Relaxed structures: TaNbC2

The amount of N in TaNbC2 was varied, by putting it in place of one C atom (next to 6 Ta) in cells of 32 and 8 atoms. In each cell the atoms and the lattice relaxed.

N substituting for C (next to 6 Ta) in TaNbC2 (R-3m), 6.25% N, relaxed in r2SCAN (VASP):
{"group": "R-3m", "cell": {"a": 6.325, "c": 30.983}, "sites": [["C", "3b", 0, 0, 0.5], ["C", "6c", 0, 0, 0.2503], ["C", "9d", 0, 0.5, 0.5], ["C", "9e", 0, 0.5, 0], ["C", "18h", 0.0014, 0.5007, 0.749], ["N", "3a", 0, 0, 0], ["Nb", "6c", 0, 0, 0.1249], ["Nb", "18h", 0.0029, 0.5014, 0.8756], ["Ta", "6c", 0, 0, 0.375], ["Ta", "18h", 0.0095, 0.5047, 0.3759]]}

N substituting for C (next to 6 Ta) in TaNbC2 (R-3m), 6.25% N, relaxed in PBEsol (VASP):
{"group": "R-3m", "cell": {"a": 6.285, "c": 30.778}, "sites": [["C", "3b", 0, 0, 0.5], ["C", "6c", 0, 0, 0.2502], ["C", "9d", 0, 0.5, 0.5], ["C", "9e", 0, 0.5, 0], ["C", "18h", 0.0012, 0.5006, 0.7493], ["N", "3a", 0, 0, 0], ["Nb", "6c", 0, 0, 0.1249], ["Nb", "18h", 0.0019, 0.5009, 0.8755], ["Ta", "6c", 0, 0, 0.375], ["Ta", "18h", 0.0076, 0.5038, 0.3757]]}

N substituting for C (next to 6 Ta) in TaNbC2 (R-3m), 25% N, relaxed in r2SCAN (VASP):
8
Lattice="1.5788 2.7346 0 1.5788 -2.7346 0 0 1.8231 -10.3173" pbc="T T T"
Nb 1.579 0.912 -8.978
C 1.579 2.735 -7.701
Ta 1.579 -0.912 -6.538
N 1.579 0.912 -5.159
Ta 1.579 2.735 -3.78
C 1.579 -0.912 -2.616
Nb 1.579 0.912 -1.34
C 0 0 0

N substituting for C (next to 6 Ta) in TaNbC2 (R-3m), 25% N, relaxed in PBEsol (VASP):
8
Lattice="1.5687 2.7171 0 1.5687 -2.7171 0 0 1.8114 -10.2379" pbc="T T T"
Nb 1.569 0.906 -8.916
C 1.569 2.717 -7.65
Ta 1.569 -0.906 -6.467
N 1.569 0.906 -5.119
Ta 1.569 2.717 -3.771
C 1.569 -0.906 -2.587
Nb 1.569 0.906 -1.322
C 0 0 0
